Computed properties of BeMg3SeTeS2 (Cm)

BeMg3SeTeS2 was built from BeZn3SeTe3 (Cm; itself made from ZnTe by substitution) by replacing Zn by Mg, then replacing 66.7% of the Te by S in an ordered pattern.

How was it computed?
Our DFT code relaxed the cell in r2SCAN, with our DFT code's soft PAW datasets, plane waves to 500 eV, Gaussian smearing of 0.02 eV. That geometry also served for the hybrid HSE06 (VASP). A copy was also relaxed with PBEsol (our DFT code).

Computing times, on virtual CPUs of a shared AMD EPYC server
Method | k-points | One run
r2SCAN (our DFT code) | 6×4×6 | 83 s on 1 CPU
PBEsol (our DFT code) | 6×4×6 | 48 s on 1 CPU
HSE06 (VASP) | 3×2×3 | not given
One run is the wall time to compute the 8-atom cell from scratch, at fixed geometry with those k-points, plus any analysis of its bands, orbitals and charges, which differs between methods.

Spin-orbit coupling is left out of the properties listed below, though the crystal holds Te. The formation energy's elemental references include the S8 molecule.

Where are the atoms?
Monoclinic, Cm (No. 8), with a = 14.754 Å, b = 4.085 Å, c = 7.044 Å, β = 116.8°
Be 2a (0.4935, 0, 0.133)
Mg 2a (0.2606, 0, 0.585), 2a (0.0002, 0, 0.691), 2a (0.7495, 0, 0.098)
Se 2a (0.3198, 0, 0.985)
Te 2a (0.0527, 0, 0.357)
S 2a (0.8165, 0, 0.485), 2a (0.5574, 0, 0.915)

What does the calculation predict?
Property | Method and value
Band gap (eV) | r2SCAN gives 3.14, HSE06 gives 3.44, PBEsol gives 2.47
Formation energy (eV/atom) | r2SCAN gives −1.295, PBEsol gives −1.085
Volume per atom (Å³) | r2SCAN gives 23.69, PBEsol gives 23.41
Mean static permittivity | r2SCAN gives 7.3, PBEsol gives 7.8
Bulk modulus (GPa) | PBEsol gives 54
Harmonic-mean electron mass (m_e) | r2SCAN gives 0.291, PBEsol gives 0.249

In r2SCAN the gap is direct.

What is known of its stability?
At 0 K, r2SCAN finds no imaginary vibration at the zone centre. Its r2SCAN energy of mixing from BeMg3SeTe3 and BeMg3SeS3 in the Cm structure is −29 meV/atom.